Computed properties of K3NaAu2As2 (Pm)

The starting structure is a calculated one from the Open Quantum Materials Database.

How was it computed?
HSE06: hybrid DFT (VASP), gave the structure
r2SCAN: meta-GGA DFT (VASP), relaxed for itself
PET-OMAD-S: machine-learned potential, relaxed for itself

Computing times, on virtual CPUs of a shared Intel Xeon server
Method | k-points | One run
HSE06 (VASP) | 3×3×3 | 5.2 min on 6 CPUs
r2SCAN (VASP) | 5×5×5 | 4.7 min on 1 CPU
HLE17 (VASP) | 5×5×5 | 6.2 min on 1 CPU
B3LYP (VASP) | 3×3×3 | 94 s on 12 CPUs
PET-OMAD-S | n/a | under 1 s on 1 CPU
One run is the wall time to compute the 8-atom cell from scratch, at fixed geometry with those k-points, plus any analysis of its bands, orbitals and charges, which differs between methods. Semilocal runs correct the energies, forces and stresses of HSE06 (VASP) for a coarse k-mesh, and a single run's time leaves them out.

The HSE06 k-mesh is coarse, which can put its gap about 0.05 eV off.

Where are the atoms?
The crystal is monoclinic (Pm). Its primitive cell in JSON:
{"lattice_angstrom": [[6.0921, 0.0, -0.0108], [0.0, 6.1449, 0.0], [-1.5939, 0.0, 6.0918]], "species": ["Na", "K", "K", "K", "As", "As", "Au", "Au"], "fractional": [[0.697, 0.5, 0.68], [0.9931, 0.0, 0.0004], [0.352, 0.0, 0.666], [0.063, 0.5, 0.3511], [0.7884, 0.0, 0.4504], [0.2938, 0.5, 0.9064], [0.5315, 0.2501, 0.1865], [0.5315, 0.7499, 0.1865]]}

What does the calculation predict?
Property | HSE06 | r2SCAN | PET-OMAD-S
Band gap (eV) | 1.31 | 1.03 | n/a
Formation energy (eV/atom) | −0.541 | −0.606 | −0.458
Volume per atom (Å³) | 28.49 | 27.91 | 27.19
Bulk modulus (GPa) | n/a | n/a | 22
Harmonic-mean electron mass (m_e) | n/a | 0.281 | n/a
Harmonic-mean hole mass (m_e) | n/a | 1.19 | n/a

In HSE06 the gap is indirect. The hybrid B3LYP in the program VASP disagrees on the band gap, giving 1.75 eV. HLE17 in the program VASP disagrees on the harmonic-mean hole mass, giving 1.58 m_e.

What is known of its stability?
At 0 K, PBEsol in the program VASP finds no imaginary vibration at the zone centre.